Relaxed structures from a DFT study of Cl on O's site in Sc2O3 (Ia-3)

They can include metastable forms and reference structures, such as a clean host or a free molecule. Learned potentials proposed many of the starting structures, and made any amorphous part.

A periodic cell (ClO47Sc32, charge +1), relaxed in r2SCAN:
80
Lattice="0 0 -9.8336 0 9.8336 0 9.8336 0 0" pbc="T T T"
Sc 7.329 2.092 -9.806
Sc 2.459 2.813 -9.826
Sc 4.907 4.917 -9.832
Sc 0 4.98 -9.787
Sc 7.362 7.03 -9.829
Sc 2.466 7.71 -9.831
O 3.53 1.281 -8.925
O 6.295 3.624 -8.885
O 1.403 6.214 -8.887
O 8.446 8.546 -8.919
O 8.891 1.392 -8.551
O 3.991 8.417 -8.568
O 6.201 0.923 -8.459
O 0.92 3.528 -8.544
O 5.856 6.291 -8.541
O 3.62 3.973 -8.435
O 8.539 5.863 -8.419
O 1.292 8.887 -8.448
Sc 4.937 2.468 -7.767
Sc 0.006 7.354 -7.757
Sc 2.109 4.924 -7.373
Sc 7.03 4.9 -7.362
Sc 2.838 9.801 -7.416
Sc 7.695 9.82 -7.411
Sc 0.011 2.437 -7.023
Sc 4.915 7.355 -7.034
O 1.346 0.923 -6.352
O 4.082 1.344 -6.277
O 8.555 3.949 -6.273
O 3.633 5.843 -6.305
O 8.834 8.35 -6.272
O 6.198 8.874 -6.32
O 5.861 3.504 -6.199
O 0.932 6.318 -6.198
O 8.452 1.226 -5.879
O 1.425 3.634 -5.879
O 6.313 6.19 -5.859
O 3.524 8.528 -5.869
Sc 2.69 2.19 -5.127
Sc 9.818 9.622 -5.129
Sc 7.384 2.788 -4.895
Sc 0.004 4.912 -4.896
Sc 4.943 4.923 -4.911
Sc 2.475 7.01 -4.918
Sc 7.344 7.701 -4.916
Sc 4.931 9.793 -4.918
O 6.308 1.275 -3.979
O 3.549 3.64 -4.003
O 8.442 6.214 -3.981
O 1.412 8.562 -3.983
Cl 0.788 1.607 -3.734
O 3.6 0.952 -3.588
O 3.986 6.305 -3.623
O 5.862 8.426 -3.626
O 8.566 8.905 -3.585
O 8.859 3.571 -3.526
O 6.205 3.97 -3.518
O 1.291 5.859 -3.519
Sc 4.914 2.453 -2.813
Sc 0.002 7.381 -2.812
Sc 7.045 0.002 -2.472
Sc 2.809 4.918 -2.457
Sc 7.7 4.962 -2.459
Sc 2.176 9.768 -2.411
Sc 4.928 7.357 -2.108
Sc 9.697 2.62 -1.836
O 8.515 0.967 -1.362
O 6.187 5.86 -1.385
O 3.644 8.884 -1.401
O 5.84 1.385 -1.298
O 3.963 3.519 -1.298
O 1.273 4.037 -1.339
O 8.887 6.344 -1.284
O 0.958 8.442 -1.293
O 1.38 1.304 -0.96
O 6.32 8.545 -0.952
O 3.519 6.202 -0.94
O 8.362 3.71 -0.829
Sc 0.002 -0.001 0
Sc 4.928 9.825 -0.014

A periodic cell (ClO47Sc32, charge -1), relaxed in r2SCAN:
80
Lattice="0 0 -9.8336 0 9.8336 0 9.8336 0 0" pbc="T T T"
Sc 0.012 0.003 -9.812
Sc 4.934 0.024 -9.81
Sc 7.301 2.109 -9.758
Sc 0.029 4.977 -9.757
Sc 7.378 7.046 -9.821
Sc 2.477 7.699 -9.808
O 3.514 1.312 -8.917
O 6.275 3.642 -8.867
O 1.411 6.214 -8.887
O 8.463 8.548 -8.9
O 3.604 4.094 -8.606
O 5.881 6.319 -8.552
O 4.002 8.432 -8.555
O 8.888 1.393 -8.536
O 0.931 3.51 -8.523
O 6.203 0.912 -8.443
O 8.558 5.874 -8.407
O 1.304 8.885 -8.438
Sc 4.773 2.602 -7.655
Sc 0.048 7.334 -7.73
Sc 7.045 4.903 -7.359
Sc 2.862 9.811 -7.394
Sc 7.688 9.829 -7.397
Sc 2.209 4.767 -7.255
Sc 0.005 2.45 -7.003
Sc 4.933 7.362 -7.026
O 1.354 0.933 -6.365
O 4.178 1.202 -6.286
O 8.551 3.972 -6.27
O 3.633 5.935 -6.324
O 6.226 8.854 -6.297
O 5.97 3.484 -6.192
O 0.944 6.311 -6.173
O 8.863 8.361 -6.246
O 8.466 1.23 -5.862
O 6.313 6.176 -5.871
O 1.274 3.631 -5.783
O 3.529 8.529 -5.844
Sc 2.774 2.299 -5.27
Sc 0.007 9.656 -5.102
Sc 4.833 4.808 -5.027
Sc 7.395 2.791 -4.877
Sc 9.818 4.933 -4.89
Sc 2.48 7.024 -4.914
Sc 7.344 7.68 -4.913
Sc 4.933 9.786 -4.894
O 6.339 1.263 -3.952
O 1.417 8.573 -3.964
O 3.522 3.634 -3.91
O 8.427 6.226 -3.942
Cl 0.875 1.644 -3.732
O 3.643 0.939 -3.566
O 3.97 6.305 -3.632
O 5.897 8.412 -3.608
O 8.579 8.914 -3.569
O 8.85 3.58 -3.507
O 6.197 3.956 -3.519
O 1.278 5.884 -3.494
Sc 4.914 2.452 -2.806
Sc 0.003 7.39 -2.787
Sc 7.057 0.003 -2.453
Sc 2.812 4.928 -2.46
Sc 7.682 4.959 -2.455
Sc 2.2 9.792 -2.413
Sc 4.926 7.361 -2.124
Sc 9.692 2.617 -1.831
O 6.205 5.901 -1.403
O 3.653 8.893 -1.386
O 8.518 0.968 -1.336
O 5.85 1.393 -1.279
O 3.984 3.526 -1.307
O 1.271 4.042 -1.334
O 8.9 6.342 -1.264
O 0.97 8.45 -1.278
O 1.376 1.305 -0.957
O 3.535 6.223 -0.96
O 6.322 8.56 -0.935
O 8.358 3.712 -0.815
Sc 2.464 2.837 -0.004
Sc 4.937 4.928 -0.028

A periodic cell (ClO47Sc32, atomic moments summing to 0.7 μB), relaxed in r2SCAN:
80
Lattice="0 0 -9.8336 0 9.8336 0 9.8336 0 0" pbc="T T T"
Sc 0.01 0.003 -9.819
Sc 4.932 0.01 -9.821
Sc 7.316 2.104 -9.775
Sc 0.015 4.98 -9.767
Sc 7.374 7.042 -9.816
Sc 2.474 7.703 -9.815
O 3.517 1.299 -8.914
O 6.283 3.633 -8.867
O 1.417 6.207 -8.87
O 8.456 8.552 -8.902
O 4 8.422 -8.557
O 8.888 1.393 -8.539
O 0.93 3.518 -8.533
O 3.617 4.042 -8.533
O 5.873 6.305 -8.54
O 6.194 0.931 -8.439
O 8.552 5.871 -8.405
O 1.3 8.883 -8.441
Sc 4.851 2.532 -7.7
Sc 0.028 7.348 -7.737
Sc 7.039 4.903 -7.354
Sc 2.854 9.798 -7.398
Sc 7.689 9.829 -7.397
Sc 2.151 4.852 -7.314
Sc 0.004 2.45 -7.012
Sc 4.929 7.356 -7.023
O 1.358 0.942 -6.366
O 4.157 1.23 -6.283
O 8.548 3.961 -6.265
O 3.637 5.881 -6.306
O 6.219 8.856 -6.304
O 5.915 3.5 -6.184
O 0.941 6.321 -6.181
O 8.859 8.367 -6.249
O 8.463 1.234 -5.867
O 6.316 6.182 -5.853
O 3.531 8.517 -5.851
O 1.327 3.652 -5.833
Sc 2.758 2.27 -5.236
Sc 0.004 9.655 -5.103
Sc 4.898 4.873 -4.951
Sc 7.391 2.789 -4.879
Sc 9.824 4.927 -4.887
Sc 2.479 7.016 -4.91
Sc 7.352 7.694 -4.908
Sc 4.938 9.782 -4.895
O 6.329 1.269 -3.955
O 1.419 8.572 -3.969
O 3.543 3.646 -3.945
O 8.436 6.226 -3.95
Cl 0.864 1.648 -3.741
O 3.633 0.95 -3.581
O 3.983 6.308 -3.621
O 5.892 8.415 -3.606
O 8.58 8.917 -3.571
O 8.849 3.58 -3.514
O 6.202 3.968 -3.511
O 1.285 5.877 -3.502
Sc 4.916 2.451 -2.802
Sc 0.006 7.391 -2.792
Sc 7.056 0.004 -2.455
Sc 2.808 4.924 -2.454
Sc 7.695 4.965 -2.448
Sc 2.194 9.792 -2.416
Sc 4.932 7.364 -2.108
Sc 9.695 2.618 -1.834
O 6.201 5.887 -1.387
O 3.65 8.893 -1.39
O 8.52 0.971 -1.344
O 5.847 1.39 -1.28
O 3.974 3.526 -1.3
O 1.271 4.042 -1.332
O 8.898 6.348 -1.265
O 0.973 8.45 -1.282
O 1.377 1.308 -0.96
O 3.529 6.213 -0.948
O 6.323 8.557 -0.932
O 8.363 3.713 -0.816
Sc 2.462 2.826 0
Sc 4.925 4.926 -0.011

A periodic cell (ClO95Sc64, charge +1), relaxed in r2SCAN:
160
Lattice="-9.8336 -9.8336 0 -9.8336 0 -9.8336 0 -9.8336 -9.8336" pbc="T T T"
O -11.224 -11.112 -18.753
O -13.823 -13.355 -18.376
O -16.048 -15.692 -18.274
Sc -12.657 -14.746 -17.205
Sc -11.979 -9.838 -17.25
Sc -14.765 -12.286 -16.86
Sc -9.816 -7.397 -16.863
O -8.486 -8.914 -16.189
O -15.58 -18.324 -16.11
O -16.042 -13.807 -16.145
O -10.839 -11.315 -16.105
O -13.479 -10.768 -16.148
O -13.826 -16.141 -16.042
O -18.233 -16.038 -15.723
O -13.366 -13.46 -15.692
O -11.209 -8.606 -15.716
Sc -16.976 -17.481 -14.963
Sc -9.845 -10.043 -14.958
Sc -12.297 -16.859 -14.753
Sc -9.84 -14.741 -14.755
Sc -17.212 -12.643 -14.752
Sc -14.735 -14.73 -14.747
Sc -12.335 -11.956 -14.744
Sc -9.82 -4.929 -14.725
O -13.362 -18.387 -13.813
O -16.117 -16.027 -13.835
O -11.232 -13.452 -13.811
O -8.42 -11.104 -13.816
O -13.352 -8.549 -13.814
Cl -9.043 -8.226 -13.571
O -10.771 -16.138 -13.47
O -15.688 -13.354 -13.46
O -13.813 -11.223 -13.463
O -13.458 -15.694 -13.355
O -18.373 -13.817 -13.35
O -8.55 -13.798 -13.358
O -11.103 -10.76 -13.418
O -6.23 -8.884 -13.422
O -10.812 -6.261 -13.353
Sc -14.748 -17.214 -12.647
Sc -9.836 -12.286 -12.644
Sc -16.854 -14.745 -12.288
Sc -11.937 -14.749 -12.296
Sc -12.625 -9.829 -12.307
Sc -2.804 -9.835 -12.293
Sc -11.967 -4.867 -12.292
Sc -7.659 -9.893 -12.242
Sc -9.832 -17.205 -11.951
Sc -14.742 -12.296 -11.943
Sc -4.909 -12.303 -11.94
Sc -9.967 -7.213 -11.659
O -11.122 -18.723 -11.235
O -8.546 -15.687 -11.235
O -13.458 -13.818 -11.227
O -16.032 -10.777 -11.241
O -6.19 -10.774 -11.224
O -11.149 -8.867 -11.192
O -8.558 -5.792 -11.167
O -10.765 -13.349 -11.124
O -18.721 -11.227 -11.126
O -8.879 -11.223 -11.122
O -13.819 -8.447 -11.13
O -3.983 -8.439 -11.126
O -5.867 -6.315 -11.13
O -10.786 -3.49 -11.115
O -11.228 -16.035 -10.778
O -16.137 -13.466 -10.774
O -6.321 -13.457 -10.775
O -13.339 -11.126 -10.787
O -3.528 -11.113 -10.772
O -8.45 -8.527 -10.787
O -11.305 -6.123 -10.657
Sc -17.196 -11.94 -9.853
Sc -14.744 -9.848 -9.855
Sc -7.38 -16.859 -9.844
Sc -14.741 -14.754 -9.835
Sc -9.833 -14.755 -9.839
Sc -4.934 -14.74 -9.833
Sc -12.287 -12.65 -9.833
Sc -7.376 -11.952 -9.813
Sc -9.836 -9.837 -9.824
Sc -4.91 -9.826 -9.825
Sc -12.339 -7.745 -9.798
Sc -2.454 -7.719 -9.845
Sc -7.371 -7.013 -9.819
Sc -9.834 -4.846 -9.785
Sc -12.31 -2.793 -9.828
O -8.444 -13.459 -8.897
O -11.223 -11.128 -8.895
O -16.134 -8.55 -8.923
O -6.313 -8.541 -8.898
O -13.375 -6.199 -8.892
O -3.52 -6.21 -8.891
O -8.423 -3.62 -8.887
O -8.901 -16.147 -8.554
O -15.669 -11.251 -8.565
O -0.944 -8.438 -8.553
O -13.801 -13.374 -8.543
O -5.86 -11.223 -8.547
O -10.771 -8.438 -8.544
O -8.906 -6.299 -8.537
O -8.537 -0.944 -8.451
O -11.116 -13.822 -8.435
O -8.549 -10.773 -8.44
O -13.458 -8.911 -8.448
O -3.639 -8.89 -8.449
O -6.202 -5.852 -8.437
O -11.135 -3.955 -8.425
Sc -14.729 -7.366 -7.773
Sc -9.822 -2.471 -7.766
Sc -9.837 -12.298 -7.72
Sc -4.917 -7.369 -7.719
Sc -7.729 -14.736 -7.388
Sc -16.82 -9.869 -7.42
Sc -11.932 -9.839 -7.372
Sc -7.031 -9.826 -7.373
Sc -7.72 -4.92 -7.362
Sc -2.788 -4.935 -7.366
Sc -9.841 -7.367 -7.02
Sc -4.902 -2.48 -7.028
O -13.448 -10.793 -6.318
O -8.549 -8.886 -6.315
O -1.264 -5.888 -6.274
O -11.135 -5.846 -6.312
O -6.197 -3.99 -6.307
O -8.907 -13.368 -6.195
O -10.763 -11.224 -6.207
O -5.859 -8.435 -6.207
O -3.953 -6.33 -6.195
O -8.89 -3.502 -6.209
O -6.321 -11.118 -5.856
O -11.233 -8.543 -5.857
O -8.447 -6.195 -5.851
O -3.51 -3.643 -5.857
O -6.299 -1.305 -5.868
Sc -12.276 -11.946 -4.925
Sc -9.832 -9.828 -4.917
Sc -4.927 -9.828 -4.92
Sc -7.38 -7.721 -4.917
Sc -2.439 -7.043 -4.892
Sc -4.908 -4.928 -4.916
Sc -7.356 -2.82 -4.92
Sc -4.891 -0.043 -4.918
O -8.441 -11.122 -3.982
O -6.313 -6.204 -3.981
O -1.384 -3.622 -3.983
O -8.896 -8.439 -3.633
O -5.848 -3.525 -3.626
O -3.969 -1.409 -3.627
O -11.12 -10.769 -3.526
O -6.208 -8.891 -3.526
O -3.632 -5.854 -3.521
Sc -9.83 -12.283 -2.811
Sc -4.921 -7.374 -2.812
Sc -7.725 -9.832 -2.466
Sc -7.029 -4.918 -2.464
O -3.648 -3.965 -1.385
O -5.853 -6.305 -1.291
O -8.439 -8.543 -0.948
Sc -9.83 -9.827 -0.013

A periodic cell (ClO95Sc64, charge -1), relaxed in r2SCAN:
160
Lattice="-9.8336 -9.8336 0 -9.8336 0 -9.8336 0 -9.8336 -9.8336" pbc="T T T"
O -11.219 -11.108 -18.744
O -16.068 -15.585 -18.445
O -13.802 -13.334 -18.393
Sc -12.633 -14.746 -17.205
Sc -11.97 -9.833 -17.238
Sc -14.75 -12.281 -16.864
Sc -9.828 -7.388 -16.85
O -16.05 -13.702 -16.167
O -8.488 -8.91 -16.206
O -15.508 -18.462 -16.122
O -10.82 -11.302 -16.091
O -13.466 -10.758 -16.136
O -13.706 -16.157 -16.048
O -13.366 -13.466 -15.715
O -11.212 -8.596 -15.7
O -18.394 -16.041 -15.649
Sc -16.906 -17.369 -15.094
Sc -14.848 -14.845 -14.862
Sc -9.836 -10.014 -14.938
Sc -12.288 -16.86 -14.742
Sc -9.836 -14.741 -14.75
Sc -17.209 -12.629 -14.748
Sc -12.342 -11.976 -14.748
O -13.34 -18.399 -13.798
O -11.233 -13.458 -13.808
O -8.422 -11.101 -13.809
O -13.35 -8.549 -13.807
O -16.145 -16.043 -13.728
Cl -8.954 -8.186 -13.565
O -10.756 -16.128 -13.461
O -15.716 -13.359 -13.459
O -13.814 -11.227 -13.463
O -13.463 -15.718 -13.354
O -8.547 -13.795 -13.353
O -11.105 -10.761 -13.403
O -6.183 -8.914 -13.386
O -10.834 -6.273 -13.35
O -18.392 -13.808 -13.334
Sc -14.752 -17.22 -12.631
Sc -9.84 -12.289 -12.637
Sc -11.958 -14.761 -12.3
Sc -16.861 -14.745 -12.286
Sc -12.632 -9.832 -12.293
Sc -2.798 -9.832 -12.291
Sc -11.966 -4.869 -12.285
Sc -7.643 -9.884 -12.244
Sc -14.754 -12.307 -11.954
Sc -9.832 -17.198 -11.944
Sc -4.908 -12.294 -11.943
Sc -9.981 -7.243 -11.671
O -11.117 -18.723 -11.229
O -8.545 -15.68 -11.236
O -13.465 -13.82 -11.222
O -16.037 -10.775 -11.24
O -6.185 -10.77 -11.213
O -11.159 -8.88 -11.172
O -8.57 -5.81 -11.16
O -10.775 -13.348 -11.121
O -18.723 -11.22 -11.12
O -8.882 -11.227 -11.119
O -13.825 -8.441 -11.127
O -3.976 -8.442 -11.109
O -5.864 -6.321 -11.09
O -10.771 -3.496 -11.106
O -11.231 -16.039 -10.773
O -16.134 -13.463 -10.762
O -6.315 -13.443 -10.803
O -13.342 -11.128 -10.786
O -3.525 -11.105 -10.76
O -8.456 -8.534 -10.769
O -11.302 -6.127 -10.653
Sc -7.374 -16.842 -9.852
Sc -9.822 -19.651 -9.834
Sc -9.815 -14.748 -9.811
Sc -12.289 -12.648 -9.829
Sc -7.383 -11.972 -9.801
Sc -17.19 -11.935 -9.849
Sc -14.74 -9.822 -9.829
Sc -9.84 -9.85 -9.811
Sc -4.91 -9.828 -9.818
Sc -12.375 -7.738 -9.758
Sc -2.454 -7.721 -9.841
Sc -7.374 -7.014 -9.816
Sc -9.831 -4.853 -9.785
Sc -4.915 -4.92 -9.83
Sc -12.3 -2.787 -9.827
O -8.455 -13.456 -8.909
O -11.222 -11.135 -8.89
O -16.154 -8.531 -8.923
O -6.314 -8.54 -8.894
O -13.389 -6.182 -8.886
O -3.525 -6.214 -8.89
O -8.418 -3.622 -8.886
O -15.668 -11.246 -8.562
O -8.902 -16.171 -8.545
O -13.806 -13.371 -8.543
O -5.86 -11.215 -8.544
O -13.453 -8.935 -8.453
O -10.768 -8.435 -8.535
O -0.956 -8.442 -8.55
O -8.905 -6.3 -8.532
O -8.535 -0.95 -8.455
O -11.125 -13.829 -8.427
O -8.543 -10.773 -8.426
O -3.64 -8.893 -8.434
O -6.207 -5.854 -8.424
O -11.116 -3.948 -8.426
Sc -9.815 -2.466 -7.76
Sc -9.815 -12.325 -7.71
Sc -4.92 -7.37 -7.719
Sc -14.878 -7.245 -7.677
Sc -16.806 -9.862 -7.405
Sc -11.95 -9.839 -7.372
Sc -7.025 -9.826 -7.369
Sc -7.723 -4.922 -7.359
Sc -2.809 -4.936 -7.367
Sc -7.641 -14.871 -7.285
Sc -9.837 -7.369 -7.014
Sc -4.902 -2.48 -7.024
O -13.437 -10.825 -6.31
O -8.542 -8.886 -6.312
O -1.32 -5.878 -6.274
O -11.087 -5.835 -6.315
O -6.199 -4.002 -6.307
O -8.908 -13.365 -6.173
O -10.754 -11.228 -6.197
O -5.854 -8.428 -6.204
O -3.976 -6.334 -6.192
O -8.887 -3.503 -6.206
O -11.22 -8.546 -5.855
O -3.512 -3.65 -5.852
O -6.302 -1.343 -5.86
O -6.319 -11.084 -5.843
O -8.432 -6.195 -5.845
Sc -12.275 -11.947 -4.921
Sc -9.833 -9.829 -4.92
Sc -4.921 -9.827 -4.919
Sc -7.378 -7.723 -4.917
Sc -2.448 -7.035 -4.888
Sc -4.91 -4.928 -4.917
Sc -0.012 -4.91 -4.899
Sc -7.356 -2.824 -4.917
Sc -4.902 -0.049 -4.897
O -8.441 -11.111 -3.973
O -6.315 -6.203 -3.995
O -1.406 -3.613 -3.956
O -8.894 -8.431 -3.634
O -5.846 -3.523 -3.635
O -3.943 -1.429 -3.613
O -11.11 -10.763 -3.523
O -6.208 -8.891 -3.526
O -3.639 -5.852 -3.519
Sc -9.828 -12.281 -2.803
Sc -4.923 -7.374 -2.817
Sc -7.726 -9.829 -2.462
Sc -7.02 -4.913 -2.466
O -3.628 -3.934 -1.413
O -5.846 -6.302 -1.337
O -8.445 -8.542 -0.956
Sc -4.907 -4.903 -0.03

A periodic cell (ClO95Sc64, atomic moments summing to 0.7 μB), relaxed in r2SCAN:
160
Lattice="-9.8336 -9.8336 0 -9.8336 0 -9.8336 0 -9.8336 -9.8336" pbc="T T T"
O -11.221 -11.112 -18.746
O -16.056 -15.629 -18.375
O -13.811 -13.347 -18.382
Sc -12.646 -14.748 -17.201
Sc -11.97 -9.835 -17.242
Sc -14.759 -12.287 -16.861
Sc -9.825 -7.39 -16.859
O -16.043 -13.768 -16.153
O -8.477 -8.9 -16.206
O -15.512 -18.437 -16.125
O -10.822 -11.302 -16.094
O -13.471 -10.766 -16.144
O -13.769 -16.149 -16.037
O -18.337 -16.026 -15.686
O -13.368 -13.464 -15.695
O -11.206 -8.598 -15.706
Sc -16.91 -17.403 -15.072
Sc -9.834 -10.017 -14.946
Sc -14.78 -14.78 -14.789
Sc -9.84 -14.742 -14.751
Sc -12.291 -16.864 -14.744
Sc -17.212 -12.639 -14.749
Sc -12.333 -11.962 -14.745
Sc -9.838 -4.918 -14.73
O -13.345 -18.397 -13.801
O -16.126 -16.027 -13.777
O -11.232 -13.453 -13.808
O -8.42 -11.098 -13.813
O -13.352 -8.551 -13.812
Cl -8.967 -8.184 -13.578
O -10.764 -16.134 -13.463
O -15.696 -13.358 -13.461
O -13.81 -11.227 -13.462
O -13.46 -15.703 -13.354
O -8.55 -13.797 -13.356
O -11.099 -10.755 -13.41
O -6.199 -8.896 -13.41
O -10.826 -6.269 -13.354
O -18.383 -13.813 -13.342
Sc -14.75 -17.223 -12.64
Sc -9.835 -12.286 -12.64
Sc -11.945 -14.754 -12.296
Sc -16.859 -14.746 -12.286
Sc -12.629 -9.831 -12.3
Sc -2.799 -9.839 -12.289
Sc -11.969 -4.869 -12.288
Sc -7.644 -9.885 -12.248
Sc -9.833 -17.205 -11.947
Sc -14.746 -12.301 -11.946
Sc -4.909 -12.301 -11.942
Sc -9.976 -7.23 -11.669
O -11.12 -18.725 -11.23
O -8.547 -15.684 -11.237
O -13.46 -13.819 -11.225
O -16.033 -10.777 -11.238
O -6.188 -10.774 -11.219
O -11.154 -8.873 -11.183
O -8.564 -5.804 -11.164
O -10.768 -13.348 -11.12
O -18.722 -11.226 -11.123
O -8.877 -11.225 -11.121
O -13.821 -8.445 -11.129
O -3.98 -8.443 -11.116
O -5.868 -6.321 -11.112
O -10.777 -3.495 -11.109
O -11.227 -16.035 -10.773
O -16.136 -13.466 -10.768
O -6.317 -13.453 -10.79
O -13.342 -11.126 -10.784
O -3.528 -11.113 -10.761
O -8.456 -8.532 -10.784
O -11.305 -6.128 -10.656
Sc -7.374 -16.849 -9.854
Sc -17.194 -11.94 -9.85
Sc -9.822 -14.752 -9.824
Sc -12.29 -12.65 -9.829
Sc -7.379 -11.967 -9.807
Sc -14.743 -9.832 -9.84
Sc -9.837 -9.844 -9.819
Sc -4.911 -9.829 -9.822
Sc -12.361 -7.741 -9.775
Sc -2.455 -7.72 -9.843
Sc -7.373 -7.018 -9.819
Sc -9.834 -4.855 -9.785
Sc -4.912 -4.924 -9.835
Sc -12.303 -2.792 -9.826
O -8.439 -13.469 -8.889
O -11.223 -11.131 -8.892
O -16.149 -8.538 -8.92
O -6.316 -8.545 -8.896
O -13.384 -6.193 -8.882
O -3.525 -6.214 -8.891
O -8.422 -3.625 -8.886
O -8.898 -16.163 -8.55
O -15.667 -11.251 -8.565
O -0.95 -8.441 -8.552
O -13.806 -13.377 -8.544
O -5.86 -11.223 -8.546
O -10.773 -8.44 -8.541
O -8.905 -6.304 -8.534
O -8.535 -0.95 -8.452
O -11.12 -13.827 -8.432
O -8.548 -10.777 -8.436
O -13.467 -8.91 -8.441
O -3.638 -8.895 -8.441
O -6.206 -5.856 -8.433
O -11.125 -3.954 -8.423
Sc -9.818 -2.469 -7.759
Sc -9.825 -12.313 -7.714
Sc -4.92 -7.373 -7.721
Sc -14.811 -7.308 -7.721
Sc -16.809 -9.873 -7.41
Sc -11.949 -9.839 -7.37
Sc -7.031 -9.831 -7.372
Sc -7.722 -4.926 -7.36
Sc -2.8 -4.938 -7.367
Sc -7.695 -14.805 -7.339
Sc -9.842 -7.372 -7.019
Sc -4.902 -2.484 -7.026
O -13.443 -10.816 -6.313
O -8.547 -8.889 -6.315
O -1.297 -5.882 -6.274
O -11.114 -5.844 -6.311
O -6.199 -4.002 -6.306
O -8.904 -13.366 -6.186
O -10.759 -11.227 -6.205
O -5.858 -8.437 -6.207
O -3.967 -6.336 -6.195
O -8.89 -3.508 -6.208
O -6.318 -11.107 -5.851
O -11.228 -8.547 -5.855
O -3.512 -3.651 -5.855
O -6.301 -1.334 -5.862
O -8.443 -6.199 -5.848
Sc -12.275 -11.949 -4.925
Sc -9.833 -9.833 -4.92
Sc -4.924 -9.831 -4.919
Sc -7.381 -7.726 -4.918
Sc -2.446 -7.039 -4.89
Sc -4.909 -4.932 -4.917
Sc -7.358 -2.825 -4.919
Sc -4.897 -0.055 -4.9
O -8.439 -11.12 -3.977
O -6.315 -6.207 -3.99
O -1.397 -3.618 -3.966
O -8.897 -8.438 -3.633
O -5.848 -3.527 -3.632
O -3.95 -1.427 -3.616
O -11.114 -10.767 -3.524
O -6.208 -8.894 -3.528
O -3.637 -5.856 -3.519
Sc -9.83 -12.284 -2.806
Sc -4.923 -7.377 -2.816
Sc -7.724 -9.832 -2.464
Sc -7.025 -4.917 -2.467
O -3.638 -3.949 -1.398
O -5.849 -6.304 -1.319
O -8.442 -8.544 -0.953
Sc -9.824 -9.824 -0.005
Sc -4.92 -4.907 -0.017

A periodic cell (ClO47Sc32, charge +1), relaxed in HSE06:
80
Lattice="0 0 -9.8336 0 9.8336 0 9.8336 0 0" pbc="T T T"
Sc 7.328 2.092 -9.803
Sc 2.459 2.813 -9.827
Sc 4.91 4.92 -9.832
Sc 9.83 4.977 -9.786
Sc 7.363 7.027 -9.828
Sc 2.469 7.708 -9.828
O 3.535 1.283 -8.921
O 6.287 3.62 -8.882
O 1.395 6.216 -8.886
O 8.45 8.543 -8.917
O 8.888 1.385 -8.55
O 3.987 8.424 -8.563
O 6.203 0.926 -8.463
O 0.927 3.532 -8.543
O 5.858 6.288 -8.538
O 1.293 8.882 -8.452
O 3.62 3.967 -8.442
O 8.539 5.864 -8.424
Sc 4.94 2.466 -7.764
Sc 0.001 7.351 -7.757
Sc 2.11 4.925 -7.377
Sc 7.03 4.902 -7.363
Sc 2.836 9.802 -7.416
Sc 7.696 9.819 -7.411
Sc 0.008 2.442 -7.029
Sc 4.917 7.355 -7.032
O 1.343 0.926 -6.347
O 4.069 1.345 -6.276
O 8.554 3.947 -6.267
O 3.63 5.846 -6.303
O 8.838 8.361 -6.27
O 6.201 8.872 -6.314
O 5.863 3.513 -6.201
O 0.938 6.314 -6.202
O 8.459 1.229 -5.886
O 1.423 3.632 -5.888
O 6.308 6.192 -5.861
O 3.53 8.528 -5.871
Sc 2.687 2.192 -5.125
Sc 9.81 9.625 -5.121
Sc 7.383 2.789 -4.897
Sc 0.005 4.915 -4.898
Sc 4.943 4.926 -4.912
Sc 2.476 7.009 -4.921
Sc 7.345 7.699 -4.918
Sc 4.933 9.797 -4.922
O 6.303 1.278 -3.975
O 3.558 3.636 -4.002
O 8.447 6.215 -3.977
O 1.403 8.56 -3.983
Cl 0.794 1.598 -3.735
O 3.597 0.953 -3.59
O 3.981 6.302 -3.62
O 5.865 8.432 -3.627
O 8.561 8.897 -3.586
O 8.856 3.578 -3.526
O 6.206 3.97 -3.525
O 1.295 5.863 -3.525
Sc 4.918 2.454 -2.811
Sc 0 7.377 -2.811
Sc 7.042 0.003 -2.471
Sc 2.808 4.917 -2.457
Sc 7.701 4.96 -2.459
Sc 2.181 9.759 -2.408
Sc 4.933 7.356 -2.108
Sc 9.696 2.625 -1.831
O 8.514 0.973 -1.357
O 6.191 5.864 -1.381
O 3.644 8.879 -1.396
O 5.841 1.381 -1.298
O 3.96 3.526 -1.301
O 1.272 4.034 -1.333
O 8.884 6.337 -1.285
O 0.964 8.443 -1.295
O 1.374 1.305 -0.966
O 6.315 8.543 -0.953
O 3.525 6.203 -0.944
O 8.369 3.703 -0.832
Sc -0.001 9.83 0
Sc 4.929 9.824 -0.012
